Monoclinic Gd3YSc4O12 from first principles

This crystal was derived from GdScO3 (Pnma) by replacing 25% of the Gd by Y in an ordered pattern.

Method
Our DFT code relaxed the cell in PBEsol, with our DFT code's soft PAW datasets, plane waves to 420 eV, Gaussian smearing of 0.02 eV. A copy was also relaxed with the hybrid HSE06 (our DFT code).

Computing times, on virtual CPUs of a shared AMD EPYC server
Method | k-points | One run
PBEsol (our DFT code) | 4×3×4 | 2.6 min on 1 CPU
r2SCAN (our DFT code) | 4×3×4 | 75 s on 2 CPUs
SCAN+rVV10 (VASP) | 4×3×4 | not given
HSE06 (our DFT code) | 3×2×3 | 3.6 min on 2 CPUs
One run is the wall time to compute the 20-atom cell from scratch, at fixed geometry with those k-points, plus any analysis of its bands, orbitals and charges, which differs between methods. Semilocal runs correct the energies, forces and stresses of HSE06 (our DFT code) for a coarse k-mesh, and a single run's time leaves them out.

PBEsol: Without U the 4f levels lie too near the Fermi level. HSE06: An open 4f shell can settle in one of several states, which need not be the lowest. The HSE06 k-mesh is coarse, which can put its gap about 0.05 eV off. Bulk Gd3YSc4O12 was computed with parallel spins. At its relaxed geometry under PBEsol, the lower of two antiparallel starts ends within 15 meV per magnetic atom, so the true order is left open.

Structure
The crystal is monoclinic (Pm). Its primitive cell in extended XYZ format, in Å:
20
Lattice="5.7082 0 0.0007 0 7.8922 0 0.0006 0 5.4322" pbc="T T T"
O 2.533 1.973 3.39
O 3.149 5.919 2.046
O 0.287 5.919 0.668
O 5.414 1.973 4.723
O 1.122 4.459 3.768
O 4.605 3.415 1.677
O 1.728 3.42 1.061
O 3.966 4.451 4.391
O 3.966 7.388 4.391
O 1.728 0.526 1.061
O 4.605 0.532 1.677
O 1.122 7.379 3.768
Sc 0.001 0.009 5.43
Sc 2.859 0.006 2.717
Sc 2.859 3.94 2.717
Sc 0.001 3.937 5.43
Y 0.362 1.973 2.604
Gd 5.366 5.919 2.819
Gd 2.502 5.919 5.325
Gd 3.205 1.973 0.099

Stability
At 0 K, PBEsol finds no imaginary vibration at the zone centre.

Properties
Property | PBEsol | HSE06
Band gap (eV) | 3.35 | 6.18
Formation energy (eV/atom) | −3.608 | −3.672
Spin moment per atom (μB) | 1.05 | 1.05
Volume per atom (Å³) | 12.24 | 12.42

In PBEsol the valence edge is mainly O p; the conduction edge is mainly Gd f.